Relaxed structures: C14H8S6

Hydrostatic pressure was applied to C14H8S6. The atoms and the lattice relaxed at each pressure.

C14H8S6 (P21/c), relaxed in r2SCAN+D3(BJ):
{"group": "P2_1/c", "cell": {"a": 7.713, "b": 6.07, "c": 31.122, "beta": 99.99}, "sites": [["C", "4e", 0.0229, 0.0932, 0.5694], ["C", "4e", 0.0544, 0.1901, 0.6113], ["C", "4e", 0.08, 0.2216, 0.5385], ["C", "4e", 0.1356, 0.1071, 0.1122], ["C", "4e", 0.1859, 0.5343, 0.6493], ["C", "4e", 0.2362, 0.6662, 0.7292], ["C", "4e", 0.2592, 0.1797, 0.8912], ["C", "4e", 0.2696, 0.6639, 0.7734], ["C", "4e", 0.2785, 0.7238, 0.6506], ["C", "4e", 0.2888, 0.0832, 0.9333], ["C", "4e", 0.3372, 0.5245, 0.8529], ["C", "4e", 0.3404, 0.1186, 0.3899], ["C", "4e", 0.3926, 0.211, 0.9636], ["C", "4e", 0.4284, 0.7138, 0.8516], ["H", "4e", 0.0214, 0.1136, 0.6402], ["H", "4e", 0.0388, 0.0661, 0.4372], ["H", "4e", 0.0752, 0.1898, 0.5043], ["H", "4e", 0.1829, 0.1038, 0.8626], ["H", "4e", 0.236, 0.5748, 0.4407], ["H", "4e", 0.3252, 0.7063, 0.1228], ["H", "4e", 0.4366, 0.179, 0.9978], ["H", "4e", 0.4838, 0.2183, 0.1206], ["S", "4e", 0.113, 0.0384, 0.1982], ["S", "4e", 0.1723, 0.0371, 0.0604], ["S", "4e", 0.193, 0.0445, 0.3041], ["S", "4e", 0.318, 0.6284, 0.1986], ["S", "4e", 0.3975, 0.6341, 0.3042], ["S", "4e", 0.4548, 0.0498, 0.4412]]}

C14H8S6 (P21/c), relaxed in r2SCAN+D4:
{"group": "P2_1/c", "cell": {"a": 7.745, "b": 6.095, "c": 31.16, "beta": 100.03}, "sites": [["C", "4e", 0.0237, 0.0937, 0.5697], ["C", "4e", 0.0551, 0.1903, 0.6115], ["C", "4e", 0.0803, 0.2214, 0.5389], ["C", "4e", 0.1359, 0.1079, 0.1124], ["C", "4e", 0.1862, 0.5331, 0.6494], ["C", "4e", 0.2368, 0.6644, 0.7293], ["C", "4e", 0.2593, 0.18, 0.891], ["C", "4e", 0.27, 0.6619, 0.7733], ["C", "4e", 0.2786, 0.7216, 0.6508], ["C", "4e", 0.2885, 0.0839, 0.933], ["C", "4e", 0.3371, 0.5232, 0.8528], ["C", "4e", 0.3401, 0.1191, 0.3897], ["C", "4e", 0.3916, 0.211, 0.9633], ["C", "4e", 0.428, 0.7115, 0.8516], ["H", "4e", 0.0224, 0.1139, 0.6404], ["H", "4e", 0.0376, 0.0651, 0.4369], ["H", "4e", 0.0754, 0.1896, 0.5047], ["H", "4e", 0.1835, 0.1044, 0.8624], ["H", "4e", 0.2359, 0.5736, 0.4403], ["H", "4e", 0.3252, 0.7088, 0.123], ["H", "4e", 0.4353, 0.1791, 0.9975], ["H", "4e", 0.4844, 0.221, 0.1207], ["S", "4e", 0.1137, 0.0391, 0.1983], ["S", "4e", 0.172, 0.0383, 0.0607], ["S", "4e", 0.1935, 0.0453, 0.3041], ["S", "4e", 0.3181, 0.6311, 0.1987], ["S", "4e", 0.3974, 0.637, 0.3042], ["S", "4e", 0.4535, 0.0509, 0.441]]}

C14H8S6 (P21/c), at 1 GPa, relaxed in r2SCAN+D3(BJ):
{"group": "P2_1/c", "cell": {"a": 7.492, "b": 5.907, "c": 30.853, "beta": 99.75}, "sites": [["C", "4e", 0.0191, 0.0893, 0.5678], ["C", "4e", 0.0502, 0.1883, 0.6101], ["C", "4e", 0.079, 0.2218, 0.5369], ["C", "4e", 0.1335, 0.1035, 0.1111], ["C", "4e", 0.1837, 0.5406, 0.6486], ["C", "4e", 0.2326, 0.676, 0.7289], ["C", "4e", 0.26, 0.1763, 0.8925], ["C", "4e", 0.2669, 0.673, 0.7733], ["C", "4e", 0.2775, 0.7362, 0.65], ["C", "4e", 0.292, 0.0786, 0.9349], ["C", "4e", 0.3376, 0.5295, 0.8532], ["C", "4e", 0.3424, 0.1162, 0.3906], ["C", "4e", 0.3992, 0.2114, 0.965], ["C", "4e", 0.4301, 0.7247, 0.8519], ["H", "4e", 0.0154, 0.1095, 0.6392], ["H", "4e", 0.0441, 0.0742, 0.4388], ["H", "4e", 0.0752, 0.19, 0.5024], ["H", "4e", 0.1811, 0.0975, 0.8639], ["H", "4e", 0.2387, 0.5836, 0.4428], ["H", "4e", 0.3243, 0.6911, 0.1218], ["H", "4e", 0.4455, 0.1801, 0.9995], ["H", "4e", 0.4807, 0.205, 0.1202], ["S", "4e", 0.1091, 0.0364, 0.1979], ["S", "4e", 0.1733, 0.0307, 0.0591], ["S", "4e", 0.1907, 0.0434, 0.3042], ["S", "4e", 0.3171, 0.6127, 0.1983], ["S", "4e", 0.3982, 0.6193, 0.3041], ["S", "4e", 0.4615, 0.0435, 0.4419]]}

C14H8S6 (P21/c), at 1 GPa, relaxed in rVV10:
{"group": "P2_1/c", "cell": {"a": 7.513, "b": 5.889, "c": 31.065, "beta": 99.81}, "sites": [["C", "4e", 0.0176, 0.0894, 0.567], ["C", "4e", 0.0494, 0.1873, 0.6094], ["C", "4e", 0.0777, 0.2239, 0.5363], ["C", "4e", 0.1334, 0.103, 0.1109], ["C", "4e", 0.1834, 0.5415, 0.6485], ["C", "4e", 0.23, 0.6799, 0.7289], ["C", "4e", 0.2618, 0.1755, 0.8929], ["C", "4e", 0.2643, 0.6772, 0.7733], ["C", "4e", 0.2775, 0.7389, 0.65], ["C", "4e", 0.2948, 0.078, 0.9355], ["C", "4e", 0.3384, 0.5308, 0.8532], ["C", "4e", 0.3443, 0.1155, 0.3906], ["C", "4e", 0.4031, 0.2119, 0.9653], ["C", "4e", 0.431, 0.728, 0.8518], ["H", "4e", 0.0142, 0.1065, 0.6383], ["H", "4e", 0.0464, 0.0753, 0.4399], ["H", "4e", 0.0732, 0.1934, 0.5018], ["H", "4e", 0.1819, 0.0952, 0.8645], ["H", "4e", 0.2413, 0.5854, 0.4435], ["H", "4e", 0.3246, 0.6875, 0.1219], ["H", "4e", 0.45, 0.1814, 0.9998], ["H", "4e", 0.4791, 0.2007, 0.1203], ["S", "4e", 0.1066, 0.0362, 0.1978], ["S", "4e", 0.1737, 0.0267, 0.0588], ["S", "4e", 0.1885, 0.0428, 0.3042], ["S", "4e", 0.316, 0.6064, 0.1983], ["S", "4e", 0.3973, 0.6126, 0.304], ["S", "4e", 0.4662, 0.0408, 0.4419]]}

C14H8S6 (P21/c), at 1 GPa, relaxed in r2SCAN+D4:
{"group": "P2_1/c", "cell": {"a": 7.519, "b": 5.926, "c": 30.861, "beta": 99.79}, "sites": [["C", "4e", 0.0203, 0.0893, 0.5681], ["C", "4e", 0.051, 0.1884, 0.6103], ["C", "4e", 0.0797, 0.221, 0.5371], ["C", "4e", 0.1339, 0.104, 0.1112], ["C", "4e", 0.1841, 0.54, 0.6486], ["C", "4e", 0.2332, 0.6749, 0.729], ["C", "4e", 0.2599, 0.1764, 0.8923], ["C", "4e", 0.2674, 0.672, 0.7733], ["C", "4e", 0.2778, 0.7346, 0.65], ["C", "4e", 0.2917, 0.0789, 0.9347], ["C", "4e", 0.3376, 0.5288, 0.8531], ["C", "4e", 0.342, 0.1167, 0.3905], ["C", "4e", 0.398, 0.2111, 0.9649], ["C", "4e", 0.43, 0.7232, 0.8519], ["H", "4e", 0.0166, 0.1102, 0.6394], ["H", "4e", 0.0424, 0.0741, 0.4385], ["H", "4e", 0.0761, 0.1886, 0.5027], ["H", "4e", 0.1816, 0.098, 0.8636], ["H", "4e", 0.2386, 0.583, 0.4425], ["H", "4e", 0.3244, 0.6929, 0.1218], ["H", "4e", 0.4439, 0.1796, 0.9994], ["H", "4e", 0.481, 0.2068, 0.1201], ["S", "4e", 0.1098, 0.0365, 0.1979], ["S", "4e", 0.1734, 0.0322, 0.0592], ["S", "4e", 0.191, 0.0435, 0.3042], ["S", "4e", 0.3172, 0.6145, 0.1983], ["S", "4e", 0.3982, 0.6211, 0.3042], ["S", "4e", 0.4601, 0.0447, 0.4418]]}

C14H8S6 (P21/c), at 2 GPa, relaxed in r2SCAN+D3(BJ):
{"group": "P2_1/c", "cell": {"a": 7.352, "b": 5.795, "c": 30.641, "beta": 99.6}, "sites": [["C", "4e", 0.0194, 0.085, 0.567], ["C", "4e", 0.0493, 0.1868, 0.6095], ["C", "4e", 0.0809, 0.2198, 0.5359], ["C", "4e", 0.1338, 0.1012, 0.1104], ["C", "4e", 0.1837, 0.5452, 0.6482], ["C", "4e", 0.2309, 0.6835, 0.7288], ["C", "4e", 0.259, 0.1734, 0.8931], ["C", "4e", 0.2652, 0.6804, 0.7734], ["C", "4e", 0.2786, 0.745, 0.6495], ["C", "4e", 0.2922, 0.0744, 0.9359], ["C", "4e", 0.3371, 0.5328, 0.8534], ["C", "4e", 0.3422, 0.1151, 0.3911], ["C", "4e", 0.4011, 0.2105, 0.966], ["C", "4e", 0.4309, 0.7324, 0.8522], ["H", "4e", 0.0136, 0.1071, 0.6387], ["H", "4e", 0.044, 0.0822, 0.4395], ["H", "4e", 0.0786, 0.1869, 0.5014], ["H", "4e", 0.1791, 0.0929, 0.8644], ["H", "4e", 0.2387, 0.591, 0.444], ["H", "4e", 0.3255, 0.6807, 0.1211], ["H", "4e", 0.4485, 0.1792, 0.0006], ["H", "4e", 0.4792, 0.1961, 0.1195], ["S", "4e", 0.1072, 0.0342, 0.1977], ["S", "4e", 0.1754, 0.0272, 0.0581], ["S", "4e", 0.1882, 0.0417, 0.3042], ["S", "4e", 0.3183, 0.6017, 0.1981], ["S", "4e", 0.399, 0.6086, 0.3043], ["S", "4e", 0.4632, 0.0398, 0.4425]]}

C14H8S6 (P21/c), at 2 GPa, relaxed in rVV10:
{"group": "P2_1/c", "cell": {"a": 7.387, "b": 5.786, "c": 30.875, "beta": 99.62}, "sites": [["C", "4e", 0.0182, 0.0861, 0.5664], ["C", "4e", 0.0489, 0.1863, 0.6089], ["C", "4e", 0.0798, 0.2227, 0.5355], ["C", "4e", 0.1339, 0.1002, 0.1103], ["C", "4e", 0.1836, 0.5463, 0.6481], ["C", "4e", 0.2287, 0.6874, 0.7288], ["C", "4e", 0.2607, 0.173, 0.8935], ["C", "4e", 0.263, 0.6845, 0.7733], ["C", "4e", 0.2788, 0.7474, 0.6496], ["C", "4e", 0.2947, 0.0744, 0.9363], ["C", "4e", 0.3377, 0.5344, 0.8534], ["C", "4e", 0.3438, 0.1141, 0.391], ["C", "4e", 0.4044, 0.2117, 0.9661], ["C", "4e", 0.4317, 0.7352, 0.852], ["H", "4e", 0.0128, 0.1047, 0.638], ["H", "4e", 0.0459, 0.0821, 0.4404], ["H", "4e", 0.0768, 0.1912, 0.5009], ["H", "4e", 0.18, 0.091, 0.865], ["H", "4e", 0.2411, 0.5921, 0.4446], ["H", "4e", 0.3261, 0.6775, 0.1212], ["H", "4e", 0.4523, 0.1812, 0.0007], ["H", "4e", 0.4779, 0.1925, 0.1198], ["S", "4e", 0.1053, 0.0338, 0.1976], ["S", "4e", 0.1763, 0.023, 0.058], ["S", "4e", 0.1866, 0.041, 0.3041], ["S", "4e", 0.3174, 0.5956, 0.1981], ["S", "4e", 0.3984, 0.6024, 0.3041], ["S", "4e", 0.4676, 0.037, 0.4423]]}

C14H8S6 (P21/c), at 2 GPa, relaxed in r2SCAN+D4:
{"group": "P2_1/c", "cell": {"a": 7.369, "b": 5.811, "c": 30.638, "beta": 99.62}, "sites": [["C", "4e", 0.0209, 0.0844, 0.5673], ["C", "4e", 0.0504, 0.1866, 0.6096], ["C", "4e", 0.0818, 0.2185, 0.5361], ["C", "4e", 0.1341, 0.1016, 0.1105], ["C", "4e", 0.1839, 0.5447, 0.6482], ["C", "4e", 0.2315, 0.6825, 0.7288], ["C", "4e", 0.2588, 0.1733, 0.893], ["C", "4e", 0.2655, 0.6794, 0.7734], ["C", "4e", 0.2788, 0.7437, 0.6495], ["C", "4e", 0.2916, 0.0741, 0.9357], ["C", "4e", 0.3368, 0.5323, 0.8534], ["C", "4e", 0.3416, 0.1155, 0.3911], ["C", "4e", 0.3996, 0.2098, 0.9659], ["C", "4e", 0.4306, 0.731, 0.8523], ["H", "4e", 0.0149, 0.1075, 0.639], ["H", "4e", 0.0416, 0.0829, 0.4391], ["H", "4e", 0.0801, 0.1847, 0.5016], ["H", "4e", 0.1795, 0.0931, 0.8641], ["H", "4e", 0.2383, 0.5911, 0.4437], ["H", "4e", 0.3256, 0.6822, 0.1211], ["H", "4e", 0.4466, 0.1782, 0.0005], ["H", "4e", 0.4799, 0.1977, 0.1194], ["S", "4e", 0.1077, 0.0344, 0.1976], ["S", "4e", 0.1756, 0.0288, 0.0582], ["S", "4e", 0.1884, 0.0419, 0.3042], ["S", "4e", 0.3184, 0.6031, 0.1981], ["S", "4e", 0.3988, 0.6102, 0.3043], ["S", "4e", 0.462, 0.0412, 0.4425]]}

C14H8S6 (P21/c), at 2 GPa, relaxed in HSE06+D3(BJ):
{"group": "P2_1/c", "cell": {"a": 7.319, "b": 5.775, "c": 30.614, "beta": 99.65}, "sites": [["C", "4e", 0.0199, 0.0848, 0.5672], ["C", "4e", 0.0501, 0.1866, 0.6097], ["C", "4e", 0.0808, 0.2206, 0.5362], ["C", "4e", 0.1341, 0.1011, 0.1105], ["C", "4e", 0.1838, 0.5458, 0.6484], ["C", "4e", 0.2309, 0.684, 0.7289], ["C", "4e", 0.2598, 0.1734, 0.8928], ["C", "4e", 0.2649, 0.681, 0.7734], ["C", "4e", 0.2784, 0.7454, 0.6498], ["C", "4e", 0.2927, 0.0741, 0.9356], ["C", "4e", 0.337, 0.5336, 0.8532], ["C", "4e", 0.3429, 0.1151, 0.391], ["C", "4e", 0.4013, 0.2108, 0.9656], ["C", "4e", 0.4305, 0.7331, 0.8521], ["H", "4e", 0.0145, 0.1067, 0.639], ["H", "4e", 0.0432, 0.0833, 0.4393], ["H", "4e", 0.0784, 0.1873, 0.5016], ["H", "4e", 0.1797, 0.0926, 0.864], ["H", "4e", 0.2388, 0.5919, 0.4437], ["H", "4e", 0.3257, 0.6802, 0.1214], ["H", "4e", 0.4485, 0.1795, 0.0003], ["H", "4e", 0.4794, 0.1953, 0.1196], ["S", "4e", 0.1079, 0.0346, 0.1978], ["S", "4e", 0.1754, 0.0266, 0.0585], ["S", "4e", 0.1885, 0.0417, 0.3041], ["S", "4e", 0.318, 0.6004, 0.1983], ["S", "4e", 0.3983, 0.6072, 0.3042], ["S", "4e", 0.4641, 0.0399, 0.4421]]}

C14H8S6 (P21/c), at 3 GPa, relaxed in r2SCAN+D3(BJ):
{"group": "P2_1/c", "cell": {"a": 7.252, "b": 5.71, "c": 30.473, "beta": 99.48}, "sites": [["C", "4e", 0.0199, 0.082, 0.5665], ["C", "4e", 0.049, 0.1862, 0.609], ["C", "4e", 0.0825, 0.2184, 0.5352], ["C", "4e", 0.1339, 0.0984, 0.1098], ["C", "4e", 0.1837, 0.5497, 0.6478], ["C", "4e", 0.2296, 0.6905, 0.7285], ["C", "4e", 0.2573, 0.1716, 0.8935], ["C", "4e", 0.2636, 0.6872, 0.7734], ["C", "4e", 0.2797, 0.7477, 0.1491], ["C", "4e", 0.2913, 0.0715, 0.9364], ["C", "4e", 0.336, 0.536, 0.8535], ["C", "4e", 0.3413, 0.1138, 0.3913], ["C", "4e", 0.4017, 0.2099, 0.9665], ["C", "4e", 0.431, 0.7385, 0.8525], ["H", "4e", 0.0125, 0.1061, 0.6385], ["H", "4e", 0.0434, 0.0882, 0.4398], ["H", "4e", 0.0818, 0.184, 0.5006], ["H", "4e", 0.1765, 0.0899, 0.8647], ["H", "4e", 0.2375, 0.5963, 0.4448], ["H", "4e", 0.3267, 0.6724, 0.1204], ["H", "4e", 0.4501, 0.1785, 0.0013], ["H", "4e", 0.4788, 0.1893, 0.119], ["S", "4e", 0.106, 0.0315, 0.1974], ["S", "4e", 0.1776, 0.0244, 0.0574], ["S", "4e", 0.186, 0.0394, 0.304], ["S", "4e", 0.3195, 0.5922, 0.1979], ["S", "4e", 0.3993, 0.5995, 0.3044], ["S", "4e", 0.4643, 0.0371, 0.4428]]}

C14H8S6 (P21/c), at 3 GPa, relaxed in rVV10:
{"group": "P2_1/c", "cell": {"a": 7.276, "b": 5.708, "c": 30.732, "beta": 99.53}, "sites": [["C", "4e", 0.0172, 0.0835, 0.5657], ["C", "4e", 0.0479, 0.1852, 0.6084], ["C", "4e", 0.08, 0.2221, 0.5348], ["C", "4e", 0.1339, 0.0986, 0.1098], ["C", "4e", 0.1834, 0.5492, 0.6478], ["C", "4e", 0.2277, 0.692, 0.7286], ["C", "4e", 0.26, 0.1715, 0.894], ["C", "4e", 0.262, 0.6894, 0.7733], ["C", "4e", 0.2793, 0.7468, 0.1493], ["C", "4e", 0.2952, 0.0725, 0.937], ["C", "4e", 0.337, 0.537, 0.8535], ["C", "4e", 0.3435, 0.1128, 0.3913], ["C", "4e", 0.4067, 0.2124, 0.9667], ["C", "4e", 0.4317, 0.7409, 0.8522], ["H", "4e", 0.0115, 0.1026, 0.6377], ["H", "4e", 0.0472, 0.0871, 0.4409], ["H", "4e", 0.0777, 0.1902, 0.5001], ["H", "4e", 0.1781, 0.0881, 0.8655], ["H", "4e", 0.2414, 0.5962, 0.4456], ["H", "4e", 0.3256, 0.67, 0.1207], ["H", "4e", 0.4561, 0.1821, 0.0015], ["H", "4e", 0.4784, 0.1852, 0.1193], ["S", "4e", 0.1051, 0.0339, 0.1975], ["S", "4e", 0.1772, 0.0199, 0.0574], ["S", "4e", 0.1856, 0.0406, 0.304], ["S", "4e", 0.3184, 0.5885, 0.198], ["S", "4e", 0.3986, 0.5947, 0.3042], ["S", "4e", 0.4699, 0.0333, 0.4426]]}

C14H8S6 (P21/c), at 3 GPa, relaxed in r2SCAN+D4:
{"group": "P2_1/c", "cell": {"a": 7.267, "b": 5.726, "c": 30.481, "beta": 99.5}, "sites": [["C", "4e", 0.0209, 0.082, 0.5668], ["C", "4e", 0.0497, 0.1863, 0.6092], ["C", "4e", 0.0832, 0.2175, 0.5355], ["C", "4e", 0.1343, 0.0989, 0.11], ["C", "4e", 0.1842, 0.5491, 0.6478], ["C", "4e", 0.2304, 0.6893, 0.7286], ["C", "4e", 0.2576, 0.1719, 0.8934], ["C", "4e", 0.2642, 0.6862, 0.7734], ["C", "4e", 0.2802, 0.7491, 0.1492], ["C", "4e", 0.2913, 0.0717, 0.9363], ["C", "4e", 0.3359, 0.5357, 0.8535], ["C", "4e", 0.3411, 0.1139, 0.3913], ["C", "4e", 0.4011, 0.2096, 0.9664], ["C", "4e", 0.4309, 0.7374, 0.8525], ["H", "4e", 0.0135, 0.1067, 0.6387], ["H", "4e", 0.0417, 0.0882, 0.4395], ["H", "4e", 0.0828, 0.1825, 0.5009], ["H", "4e", 0.1772, 0.0906, 0.8645], ["H", "4e", 0.2376, 0.5958, 0.4445], ["H", "4e", 0.327, 0.6739, 0.1205], ["H", "4e", 0.4492, 0.178, 0.0012], ["H", "4e", 0.4793, 0.1906, 0.119], ["S", "4e", 0.1068, 0.0319, 0.1975], ["S", "4e", 0.1775, 0.0257, 0.0575], ["S", "4e", 0.1865, 0.0396, 0.304], ["S", "4e", 0.3197, 0.5939, 0.1979], ["S", "4e", 0.3993, 0.601, 0.3045], ["S", "4e", 0.4636, 0.0381, 0.4428]]}

C14H8S6 (P21/c), at 4 GPa, relaxed in r2SCAN+D3(BJ):
{"group": "P2_1/c", "cell": {"a": 7.174, "b": 5.641, "c": 30.319, "beta": 99.39}, "sites": [["C", "4e", 0.0225, 0.079, 0.5664], ["C", "4e", 0.0502, 0.1864, 0.6088], ["C", "4e", 0.086, 0.216, 0.5348], ["C", "4e", 0.1354, 0.0954, 0.1094], ["C", "4e", 0.185, 0.5548, 0.6474], ["C", "4e", 0.2295, 0.6979, 0.7284], ["C", "4e", 0.2548, 0.1715, 0.8937], ["C", "4e", 0.2623, 0.695, 0.7734], ["C", "4e", 0.2822, 0.7405, 0.1488], ["C", "4e", 0.2898, 0.0695, 0.9368], ["C", "4e", 0.334, 0.5407, 0.8536], ["C", "4e", 0.3391, 0.111, 0.3916], ["C", "4e", 0.4015, 0.2096, 0.9669], ["C", "4e", 0.4305, 0.7454, 0.8527], ["H", "4e", 0.0133, 0.1068, 0.6386], ["H", "4e", 0.0394, 0.0945, 0.4396], ["H", "4e", 0.088, 0.1787, 0.5002], ["H", "4e", 0.1733, 0.0895, 0.8647], ["H", "4e", 0.2357, 0.6006, 0.4451], ["H", "4e", 0.3295, 0.6646, 0.1199], ["H", "4e", 0.4511, 0.1772, 0.0018], ["H", "4e", 0.4792, 0.1821, 0.1185], ["S", "4e", 0.1061, 0.0276, 0.1973], ["S", "4e", 0.1802, 0.0222, 0.0566], ["S", "4e", 0.1835, 0.0352, 0.3038], ["S", "4e", 0.3219, 0.5831, 0.1978], ["S", "4e", 0.3994, 0.5899, 0.3046], ["S", "4e", 0.4641, 0.034, 0.4432]]}

C14H8S6 (P21/c), at 4 GPa, relaxed in rVV10:
{"group": "P2_1/c", "cell": {"a": 7.221, "b": 5.632, "c": 30.554, "beta": 99.35}, "sites": [["C", "4e", 0.021, 0.0807, 0.5657], ["C", "4e", 0.0493, 0.1865, 0.6083], ["C", "4e", 0.0851, 0.2196, 0.5345], ["C", "4e", 0.1353, 0.0944, 0.1095], ["C", "4e", 0.1843, 0.5557, 0.6475], ["C", "4e", 0.227, 0.7015, 0.7285], ["C", "4e", 0.2565, 0.1706, 0.8941], ["C", "4e", 0.2605, 0.6984, 0.7734], ["C", "4e", 0.2819, 0.7383, 0.149], ["C", "4e", 0.2918, 0.0693, 0.9372], ["C", "4e", 0.3348, 0.5415, 0.8536], ["C", "4e", 0.3407, 0.1108, 0.3915], ["C", "4e", 0.404, 0.2106, 0.967], ["C", "4e", 0.4313, 0.7473, 0.8525], ["H", "4e", 0.0113, 0.1048, 0.6378], ["H", "4e", 0.0418, 0.0934, 0.4406], ["H", "4e", 0.0863, 0.1843, 0.4999], ["H", "4e", 0.1745, 0.0869, 0.8653], ["H", "4e", 0.2376, 0.6017, 0.4458], ["H", "4e", 0.3296, 0.6619, 0.1202], ["H", "4e", 0.4532, 0.1794, 0.0019], ["H", "4e", 0.4776, 0.1799, 0.1189], ["S", "4e", 0.1038, 0.0274, 0.1974], ["S", "4e", 0.1811, 0.0174, 0.0568], ["S", "4e", 0.1824, 0.0352, 0.3039], ["S", "4e", 0.3208, 0.5777, 0.1979], ["S", "4e", 0.3994, 0.5849, 0.3044], ["S", "4e", 0.4676, 0.0313, 0.443]]}

C14H8S6 (P21/c), at 4 GPa, relaxed in r2SCAN+D4:
{"group": "P2_1/c", "cell": {"a": 7.186, "b": 5.654, "c": 30.311, "beta": 99.42}, "sites": [["C", "4e", 0.0229, 0.0789, 0.5665], ["C", "4e", 0.0506, 0.1863, 0.6089], ["C", "4e", 0.086, 0.2152, 0.5349], ["C", "4e", 0.1352, 0.0959, 0.1094], ["C", "4e", 0.1849, 0.554, 0.6474], ["C", "4e", 0.2298, 0.6966, 0.7284], ["C", "4e", 0.2551, 0.1713, 0.8936], ["C", "4e", 0.2626, 0.6937, 0.7734], ["C", "4e", 0.2822, 0.7419, 0.1488], ["C", "4e", 0.2898, 0.0694, 0.9366], ["C", "4e", 0.3341, 0.5399, 0.8536], ["C", "4e", 0.339, 0.1116, 0.3915], ["C", "4e", 0.4008, 0.209, 0.9669], ["C", "4e", 0.4304, 0.7439, 0.8527], ["H", "4e", 0.014, 0.107, 0.6387], ["H", "4e", 0.0385, 0.0945, 0.4394], ["H", "4e", 0.088, 0.1776, 0.5003], ["H", "4e", 0.1741, 0.0894, 0.8645], ["H", "4e", 0.236, 0.6004, 0.4449], ["H", "4e", 0.3293, 0.6662, 0.1199], ["H", "4e", 0.45, 0.1767, 0.0017], ["H", "4e", 0.4797, 0.1837, 0.1184], ["S", "4e", 0.1063, 0.0281, 0.1973], ["S", "4e", 0.1797, 0.0236, 0.0567], ["S", "4e", 0.1838, 0.0358, 0.3038], ["S", "4e", 0.3219, 0.5849, 0.1977], ["S", "4e", 0.3994, 0.5918, 0.3046], ["S", "4e", 0.4632, 0.0351, 0.4432]]}
